Relaxed structures: ZrCr2Al4

One point defect at a time was put into ZrCr2Al4: Cr vacancy; Zr vacancy. The perfect cell has 28 atoms. Its lattice was held, and the atoms relaxed.

A neutral Cr vacancy in ZrCr2Al4 (I4/mmm), 28-atom cell, spin-polarized, relaxed in r2SCAN (doubtful):
{"group": "I-42m", "cell": {"a": 9.131, "c": 9.993}, "sites": [["Al", "16j", 0.0492, 0.2472, 0.1235], ["Al", "16j", 0.0565, 0.2527, 0.6245], ["Cr", "2b", 0, 0, 0.5], ["Cr", "4c", 0, 0.5, 0], ["Cr", "4d", 0, 0.5, 0.25], ["Cr", "4e", 0, 0, 0.2532], ["Zr", "8i", 0.2451, 0.2451, 0.3703]]}

A neutral Cr vacancy in ZrCr2Al4 (I4/mmm), 28-atom cell, spin-polarized, relaxed in PBEsol (doubtful):
{"group": "I-42m", "cell": {"a": 9.098, "c": 9.958}, "sites": [["Al", "16j", 0.0477, 0.2469, 0.1251], ["Al", "16j", 0.0552, 0.2536, 0.6242], ["Cr", "2b", 0, 0, 0.5], ["Cr", "4c", 0, 0.5, 0], ["Cr", "4d", 0, 0.5, 0.25], ["Cr", "4e", 0, 0, 0.2579], ["Zr", "8i", 0.2456, 0.2456, 0.3696]]}

A neutral Zr vacancy in ZrCr2Al4 (I4/mmm), 28-atom cell, relaxed in r2SCAN:
{"group": "I4/mmm", "cell": {"a": 9.131, "c": 9.993}, "sites": [["Al", "8i", 0, 0.263, 0], ["Al", "8j", 0, 0.3225, 0.5], ["Al", "16n", 0, 0.1989, 0.2579], ["Cr", "16m", 0.2482, 0.2482, 0.3747], ["Zr", "2b", 0, 0, 0.5], ["Zr", "4d", 0, 0.5, 0.25]]}

A neutral Zr vacancy in ZrCr2Al4 (I4/mmm), 28-atom cell, relaxed in PBEsol:
{"group": "I4/mmm", "cell": {"a": 9.098, "c": 9.958}, "sites": [["Al", "8i", 0, 0.26, 0], ["Al", "8j", 0, 0.3228, 0.5], ["Al", "16n", 0, 0.1995, 0.2583], ["Cr", "16m", 0.2483, 0.2483, 0.3755], ["Zr", "2b", 0, 0, 0.5], ["Zr", "4d", 0, 0.5, 0.25]]}
